Relaxed structures: Ti2HfCN2

One point defect at a time was put into Ti2HfCN2: Ti vacancy; N interstitial. The perfect cell has 24 atoms. Its lattice was held, and the atoms relaxed.

A neutral Ti vacancy in Ti2HfCN2 (P-3m1), 24-atom cell, relaxed in PBEsol (Quantum ESPRESSO):
{"group": "P3m1", "cell": {"a": 6.179, "c": 7.461}, "sites": [["C", "1c", "2/3", "1/3", 0.5001], ["C", "3d", 0.171, 0.342, 0.4965], ["Hf", "1c", "2/3", "1/3", 0.0094], ["Hf", "3d", 0.1642, 0.3284, 0.9893], ["N", "1a", 0, 0, 0.1699], ["N", "1b", "1/3", "2/3", 0.8253], ["N", "3d", 0.0054, 0.5027, 0.1699], ["N", "3d", 0.3468, 0.1734, 0.8381], ["Ti", "1b", "1/3", "2/3", 0.3375], ["Ti", "3d", 0.0005, 0.5003, 0.6563], ["Ti", "3d", 0.3247, 0.1623, 0.3503]]}

A neutral N interstitial in Ti2HfCN2 (P-3m1), 24-atom cell, relaxed in PBEsol (Quantum ESPRESSO):
{"group": "P3m1", "cell": {"a": 6.179, "c": 7.461}, "sites": [["C", "1a", 0, 0, 0.5061], ["C", "3d", 0.0014, 0.5007, 0.5037], ["Hf", "1a", 0, 0, 0.0283], ["Hf", "3d", 0.5006, 0.0011, 0.9932], ["N", "1a", 0, 0, 0.3239], ["N", "1b", "1/3", "2/3", 0.1715], ["N", "1c", "2/3", "1/3", 0.8247], ["N", "3d", 0.1619, 0.3239, 0.8319], ["N", "3d", 0.365, 0.1825, 0.1607], ["Ti", "1b", "1/3", "2/3", 0.6612], ["Ti", "1c", "2/3", "1/3", 0.3379], ["Ti", "3d", 0.1794, 0.3588, 0.3444], ["Ti", "3d", 0.3375, 0.1688, 0.6626]]}
